Relaxed structures: Ge2As2Te5

A uniaxial stress strained Ge2As2Te5 along [11-20]. Positive strain is tensile. Indices refer to the conventional cell of the ordered crystal (P-3m1). The atoms and the rest of the lattice relaxed, so that the only stress is the imposed one.

Ge2As2Te5 (P-3m1), -1% uniaxial strain along [11-20], relaxed in rev-vdW-DF2 (Quantum ESPRESSO):
{"group": "C2/m", "cell": {"a": 7.206, "b": 4.112, "c": 16.71, "beta": 90.3}, "sites": [["As", "4i", 0.0001, 0, 0.1786], ["Ge", "4i", 0.1667, 0.5, 0.3936], ["Te", "2c", 0, 0, 0.5], ["Te", "4i", 0.1664, 0.5, 0.0849], ["Te", "4i", 0.1668, 0.5, 0.71]]}

Ge2As2Te5 (P-3m1), -0.5% uniaxial strain along [11-20], relaxed in rev-vdW-DF2 (Quantum ESPRESSO):
{"group": "C2/m", "cell": {"a": 7.199, "b": 4.132, "c": 16.675, "beta": 90.15}, "sites": [["As", "4i", 0, 0, 0.1783], ["Ge", "4i", 0.1667, 0.5, 0.3933], ["Te", "2c", 0, 0, 0.5], ["Te", "4i", 0.1665, 0.5, 0.0846], ["Te", "4i", 0.1668, 0.5, 0.7103]]}

Ge2As2Te5 (P-3m1), +0.5% uniaxial strain along [11-20], relaxed in rev-vdW-DF2 (Quantum ESPRESSO):
{"group": "C2/m", "cell": {"a": 7.187, "b": 4.174, "c": 16.601, "beta": 90.16}, "sites": [["As", "4i", 0, 0, 0.8222], ["Ge", "4i", 0.1667, 0.5, 0.6068], ["Te", "2c", 0, 0, 0.5], ["Te", "4i", 0.1666, 0.5, 0.2894], ["Te", "4i", 0.1668, 0.5, 0.9159]]}

Ge2As2Te5 (P-3m1), +1% uniaxial strain along [11-20], other dimensions held, relaxed in rev-vdW-DF2 (Quantum ESPRESSO):
{"group": "C2/m", "cell": {"a": 7.194, "b": 4.195, "c": 16.636, "beta": 90.0}, "sites": [["As", "4i", 0.0019, 0, 0.1783], ["Ge", "4i", 0.1662, 0.5, 0.6067], ["Te", "2c", 0, 0, 0.5], ["Te", "4i", 0.1646, 0.5, 0.9151], ["Te", "4i", 0.1674, 0.5, 0.2897]]}
